Relaxed structures: Cd4Hg2SSe5

Biaxial strain was applied to Cd4Hg2SSe5 in the (11-20) plane. Positive strain is tensile. Indices refer to the conventional cell of the ordered crystal (P3m1). The atoms and the rest of the lattice relaxed, so that the only stress is the imposed one.

Cd4Hg2SSe5 (P3m1), relaxed in PBE+D3(BJ) (VASP):
{"group": "P3m1", "cell": {"a": 4.309, "c": 21.174}, "sites": [["Cd", "1a", 0, 0, 0.3341], ["Cd", "1a", 0, 0, 0.6694], ["Cd", "1c", "2/3", "1/3", 0.5017], ["Cd", "1c", "2/3", "1/3", 0.8375], ["Hg", "1a", 0, 0, 0.9925], ["Hg", "1c", "2/3", "1/3", 0.1639], ["S", "1a", 0, 0, 0.8711], ["Se", "1a", 0, 0, 0.2084], ["Se", "1a", 0, 0, 0.544], ["Se", "1c", "2/3", "1/3", 0.0377], ["Se", "1c", "2/3", "1/3", 0.3762], ["Se", "1c", "2/3", "1/3", 0.7118]]}

Cd4Hg2SSe5 (P3m1), relaxed in PBE+D3 (CP2K):
{"group": "P3m1", "cell": {"a": 4.32, "c": 21.252}, "sites": [["Cd", "1a", 0, 0, 0.3334], ["Cd", "1a", 0, 0, 0.6693], ["Cd", "1c", "2/3", "1/3", 0.5013], ["Cd", "1c", "2/3", "1/3", 0.8379], ["Hg", "1a", 0, 0, 0.993], ["Hg", "1c", "2/3", "1/3", 0.1637], ["S", "1a", 0, 0, 0.8719], ["Se", "1a", 0, 0, 0.208], ["Se", "1a", 0, 0, 0.5439], ["Se", "1c", "2/3", "1/3", 0.038], ["Se", "1c", "2/3", "1/3", 0.3759], ["Se", "1c", "2/3", "1/3", 0.7121]]}

Cd4Hg2SSe5 (P3m1), -0.8% biaxial strain in the (11-20) plane, relaxed in PBE (GPAW):
{"group": "Cm", "cell": {"a": 7.493, "b": 4.401, "c": 21.229, "beta": 90.0}, "sites": [["Cd", "2a", 0.1659, 0.5, 0.6696], ["Cd", "2a", 0.1662, 0.5, 0.3351], ["Cd", "2a", 0.3339, 0, 0.5023], ["Cd", "2a", 0.3342, 0, 0.837], ["Hg", "2a", 0.1668, 0.5, 0.9927], ["Hg", "2a", 0.3334, 0, 0.1647], ["S", "2a", 0.1695, 0.5, 0.8703], ["Se", "2a", 0.1694, 0.5, 0.2088], ["Se", "2a", 0.1696, 0.5, 0.5435], ["Se", "2a", 0.3301, 0, 0.7108], ["Se", "2a", 0.3305, 0, 0.0374], ["Se", "2a", 0.3305, 0, 0.3762]]}

Cd4Hg2SSe5 (P3m1), -0.8% biaxial strain in the (11-20) plane, relaxed in PBE+D3(BJ) (VASP):
{"group": "Cm", "cell": {"a": 7.404, "b": 4.353, "c": 21.001, "beta": 90.0}, "sites": [["Cd", "2a", 0.165, 0.5, 0.6698], ["Cd", "2a", 0.1657, 0.5, 0.3344], ["Cd", "2a", 0.3344, 0, 0.502], ["Cd", "2a", 0.3349, 0, 0.8378], ["Hg", "2a", 0.1664, 0.5, 0.9928], ["Hg", "2a", 0.3339, 0, 0.1643], ["S", "2a", 0.1706, 0.5, 0.8706], ["Se", "2a", 0.1702, 0.5, 0.2081], ["Se", "2a", 0.1705, 0.5, 0.5437], ["Se", "2a", 0.329, 0, 0.7115], ["Se", "2a", 0.3296, 0, 0.3759], ["Se", "2a", 0.3299, 0, 0.0374]]}

Cd4Hg2SSe5 (P3m1), -0.8% biaxial strain in the (11-20) plane, relaxed in PBE+D3 (CP2K):
{"group": "Cm", "cell": {"a": 7.422, "b": 4.364, "c": 21.083, "beta": 90.0}, "sites": [["Cd", "2a", 0.1646, 0.5, 0.6697], ["Cd", "2a", 0.1652, 0.5, 0.3337], ["Cd", "2a", 0.3349, 0, 0.5016], ["Cd", "2a", 0.3351, 0, 0.8383], ["Hg", "2a", 0.1661, 0.5, 0.9933], ["Hg", "2a", 0.3345, 0, 0.164], ["S", "2a", 0.1707, 0.5, 0.8714], ["Se", "2a", 0.1707, 0.5, 0.2076], ["Se", "2a", 0.1709, 0.5, 0.5437], ["Se", "2a", 0.3286, 0, 0.7118], ["Se", "2a", 0.3292, 0, 0.3756], ["Se", "2a", 0.3296, 0, 0.0375]]}

Cd4Hg2SSe5 (P3m1), +0.8% biaxial strain in the (11-20) plane, relaxed in PBE (GPAW):
{"group": "Cm", "cell": {"a": 7.614, "b": 4.324, "c": 21.571, "beta": 90.0}, "sites": [["Cd", "2a", 0.1669, 0.5, 0.4983], ["Cd", "2a", 0.1672, 0.5, 0.1636], ["Cd", "2a", 0.333, 0, 0.3311], ["Cd", "2a", 0.3332, 0, 0.6655], ["Hg", "2a", 0.1665, 0.5, 0.8359], ["Hg", "2a", 0.3337, 0, 0.0078], ["S", "2a", 0.3357, 0, 0.1289], ["Se", "2a", 0.164, 0.5, 0.2886], ["Se", "2a", 0.1641, 0.5, 0.962], ["Se", "2a", 0.1643, 0.5, 0.6233], ["Se", "2a", 0.3356, 0, 0.7907], ["Se", "2a", 0.3358, 0, 0.4559]]}

Cd4Hg2SSe5 (P3m1), +0.8% biaxial strain in the (11-20) plane, relaxed in PBE+D3(BJ) (VASP):
{"group": "Cm", "cell": {"a": 7.524, "b": 4.268, "c": 21.34, "beta": 90.0}, "sites": [["Cd", "2a", 0.1671, 0.5, 0.4986], ["Cd", "2a", 0.1675, 0.5, 0.1629], ["Cd", "2a", 0.3325, 0, 0.3309], ["Cd", "2a", 0.3329, 0, 0.6662], ["Hg", "2a", 0.1667, 0.5, 0.8365], ["Hg", "2a", 0.3336, 0, 0.0078], ["S", "2a", 0.3364, 0, 0.1284], ["Se", "2a", 0.1632, 0.5, 0.2879], ["Se", "2a", 0.1637, 0.5, 0.6234], ["Se", "2a", 0.1638, 0.5, 0.9619], ["Se", "2a", 0.3362, 0, 0.7913], ["Se", "2a", 0.3363, 0, 0.4557]]}

Cd4Hg2SSe5 (P3m1), +0.8% biaxial strain in the (11-20) plane, relaxed in PBE+D3 (CP2K):
{"group": "Cm", "cell": {"a": 7.541, "b": 4.278, "c": 21.423, "beta": 90.0}, "sites": [["Cd", "2a", 0.1674, 0.5, 0.499], ["Cd", "2a", 0.1678, 0.5, 0.1625], ["Cd", "2a", 0.3321, 0, 0.331], ["Cd", "2a", 0.3325, 0, 0.6668], ["Hg", "2a", 0.1671, 0.5, 0.8368], ["Hg", "2a", 0.3334, 0, 0.0074], ["S", "2a", 0.3366, 0, 0.1278], ["Se", "2a", 0.163, 0.5, 0.2876], ["Se", "2a", 0.1634, 0.5, 0.6237], ["Se", "2a", 0.1636, 0.5, 0.9618], ["Se", "2a", 0.3365, 0, 0.7917], ["Se", "2a", 0.3366, 0, 0.4557]]}

Cd4Hg2SSe5 (P3m1), +1.6% biaxial strain in the (11-20) plane, relaxed in PBE (GPAW):
{"group": "Cm", "cell": {"a": 7.674, "b": 4.289, "c": 21.742, "beta": 90.0}, "sites": [["Cd", "2a", 0.1669, 0.5, 0.4985], ["Cd", "2a", 0.1678, 0.5, 0.1639], ["Cd", "2a", 0.3328, 0, 0.3313], ["Cd", "2a", 0.3331, 0, 0.6658], ["Hg", "2a", 0.1663, 0.5, 0.8362], ["Hg", "2a", 0.3337, 0, 0.008], ["S", "2a", 0.3379, 0, 0.1286], ["Se", "2a", 0.1618, 0.5, 0.2884], ["Se", "2a", 0.1619, 0.5, 0.9618], ["Se", "2a", 0.1621, 0.5, 0.6231], ["Se", "2a", 0.3377, 0, 0.7905], ["Se", "2a", 0.3379, 0, 0.4557]]}

Cd4Hg2SSe5 (P3m1), +1.6% biaxial strain in the (11-20) plane, relaxed in PBE+D3(BJ) (VASP):
{"group": "Cm", "cell": {"a": 7.583, "b": 4.228, "c": 21.509, "beta": 90.0}, "sites": [["Cd", "2a", 0.1673, 0.5, 0.4989], ["Cd", "2a", 0.1679, 0.5, 0.1632], ["Cd", "2a", 0.3322, 0, 0.3313], ["Cd", "2a", 0.3328, 0, 0.6666], ["Hg", "2a", 0.1666, 0.5, 0.8368], ["Hg", "2a", 0.3337, 0, 0.008], ["S", "2a", 0.3388, 0, 0.128], ["Se", "2a", 0.1605, 0.5, 0.2876], ["Se", "2a", 0.1611, 0.5, 0.6231], ["Se", "2a", 0.1612, 0.5, 0.9616], ["Se", "2a", 0.3387, 0, 0.791], ["Se", "2a", 0.339, 0, 0.4554]]}

Cd4Hg2SSe5 (P3m1), +1.6% biaxial strain in the (11-20) plane, relaxed in PBE+D3 (CP2K):
{"group": "Cm", "cell": {"a": 7.601, "b": 4.24, "c": 21.593, "beta": 90.0}, "sites": [["Cd", "2a", 0.1678, 0.5, 0.4992], ["Cd", "2a", 0.1685, 0.5, 0.1629], ["Cd", "2a", 0.3316, 0, 0.3313], ["Cd", "2a", 0.3321, 0, 0.6671], ["Hg", "2a", 0.1672, 0.5, 0.8371], ["Hg", "2a", 0.3333, 0, 0.0077], ["S", "2a", 0.3394, 0, 0.1274], ["Se", "2a", 0.1601, 0.5, 0.2873], ["Se", "2a", 0.1606, 0.5, 0.6234], ["Se", "2a", 0.161, 0.5, 0.9615], ["Se", "2a", 0.3391, 0, 0.7914], ["Se", "2a", 0.3393, 0, 0.4554]]}

Cd4Hg2SSe5 (P3m1), +1.6% biaxial strain in the (11-20) plane, other dimensions held, relaxed in PBE (GPAW):
{"group": "Cm", "cell": {"a": 7.674, "b": 4.361, "c": 21.742, "beta": 90.0}, "sites": [["Cd", "2a", 0.1669, 0.5, 0.4983], ["Cd", "2a", 0.1673, 0.5, 0.1637], ["Cd", "2a", 0.333, 0, 0.331], ["Cd", "2a", 0.3332, 0, 0.6655], ["Hg", "2a", 0.1664, 0.5, 0.8358], ["Hg", "2a", 0.3337, 0, 0.0076], ["S", "2a", 0.3355, 0, 0.1288], ["Se", "2a", 0.1643, 0.5, 0.2888], ["Se", "2a", 0.1643, 0.5, 0.962], ["Se", "2a", 0.1645, 0.5, 0.6234], ["Se", "2a", 0.3354, 0, 0.7908], ["Se", "2a", 0.3356, 0, 0.456]]}

Cd4Hg2SSe5 (P3m1), +1.6% biaxial strain in the (11-20) plane, other dimensions held, relaxed in PBE+D3(BJ) (VASP):
{"group": "Cm", "cell": {"a": 7.583, "b": 4.309, "c": 21.509, "beta": 90.0}, "sites": [["Cd", "2a", 0.1669, 0.5, 0.4986], ["Cd", "2a", 0.1673, 0.5, 0.163], ["Cd", "2a", 0.3329, 0, 0.3309], ["Cd", "2a", 0.3331, 0, 0.6662], ["Hg", "2a", 0.1666, 0.5, 0.8363], ["Hg", "2a", 0.3336, 0, 0.0076], ["S", "2a", 0.3358, 0, 0.1283], ["Se", "2a", 0.164, 0.5, 0.2881], ["Se", "2a", 0.1642, 0.5, 0.962], ["Se", "2a", 0.1642, 0.5, 0.6236], ["Se", "2a", 0.3357, 0, 0.7914], ["Se", "2a", 0.3358, 0, 0.4558]]}

Cd4Hg2SSe5 (P3m1), +1.6% biaxial strain in the (11-20) plane, other dimensions held, relaxed in PBE+D3 (CP2K):
{"group": "Cm", "cell": {"a": 7.601, "b": 4.319, "c": 21.593, "beta": 90.0}, "sites": [["Cd", "2a", 0.1673, 0.5, 0.4989], ["Cd", "2a", 0.1677, 0.5, 0.1626], ["Cd", "2a", 0.3324, 0, 0.3309], ["Cd", "2a", 0.3327, 0, 0.6667], ["Hg", "2a", 0.1668, 0.5, 0.8366], ["Hg", "2a", 0.3335, 0, 0.0073], ["S", "2a", 0.3362, 0, 0.1277], ["Se", "2a", 0.1636, 0.5, 0.2878], ["Se", "2a", 0.1638, 0.5, 0.6238], ["Se", "2a", 0.164, 0.5, 0.9618], ["Se", "2a", 0.3359, 0, 0.7918], ["Se", "2a", 0.3361, 0, 0.4558]]}
